Relaxed structures: InGaAlN3

A uniaxial stress strained InGaAlN3 along [0001]. Positive strain is tensile. Indices refer to the conventional cell of the ordered crystal (P3m1). The atoms and the rest of the lattice relaxed, so that the only stress is the imposed one.

InGaAlN3 (P3m1), -2.4% uniaxial strain along [0001], relaxed in PBEsol (VASP):
{"group": "P3m1", "cell": {"a": 3.277, "c": 7.888}, "sites": [["Al", "1a", 0, 0, 0.676], ["Ga", "1b", "1/3", "2/3", 0.9888], ["In", "1c", "2/3", "1/3", 0.3348], ["N", "1a", 0, 0, 0.4425], ["N", "1b", "1/3", "2/3", 0.7439], ["N", "1c", "2/3", "1/3", 0.0641]]}

InGaAlN3 (P3m1), -1.2% uniaxial strain along [0001], relaxed in PBEsol (VASP):
{"group": "P3m1", "cell": {"a": 3.268, "c": 7.985}, "sites": [["Al", "1a", 0, 0, 0.6752], ["Ga", "1b", "1/3", "2/3", 0.988], ["In", "1c", "2/3", "1/3", 0.3337], ["N", "1a", 0, 0, 0.4434], ["N", "1b", "1/3", "2/3", 0.7448], ["N", "1c", "2/3", "1/3", 0.0649]]}

InGaAlN3 (P3m1), +1.2% uniaxial strain along [0001], relaxed in PBEsol (VASP):
{"group": "P3m1", "cell": {"a": 3.25, "c": 8.179}, "sites": [["Al", "1a", 0, 0, 0.6739], ["Ga", "1b", "1/3", "2/3", 0.9865], ["In", "1c", "2/3", "1/3", 0.3321], ["N", "1a", 0, 0, 0.4451], ["N", "1b", "1/3", "2/3", 0.7463], ["N", "1c", "2/3", "1/3", 0.0662]]}

InGaAlN3 (P3m1), +2.4% uniaxial strain along [0001], relaxed in PBEsol (VASP):
{"group": "P3m1", "cell": {"a": 3.243, "c": 8.276}, "sites": [["Al", "1a", 0, 0, 0.6733], ["Ga", "1b", "1/3", "2/3", 0.9858], ["In", "1c", "2/3", "1/3", 0.3315], ["N", "1a", 0, 0, 0.4458], ["N", "1b", "1/3", "2/3", 0.7469], ["N", "1c", "2/3", "1/3", 0.0667]]}

InGaAlN3 (P3m1), +2.4% uniaxial strain along [0001], other dimensions held, relaxed in PBEsol (VASP):
{"group": "P3m1", "cell": {"a": 3.259, "c": 8.276}, "sites": [["Al", "1a", 0, 0, 0.6734], ["Ga", "1b", "1/3", "2/3", 0.986], ["In", "1c", "2/3", "1/3", 0.332], ["N", "1a", 0, 0, 0.4454], ["N", "1b", "1/3", "2/3", 0.7466], ["N", "1c", "2/3", "1/3", 0.0666]]}
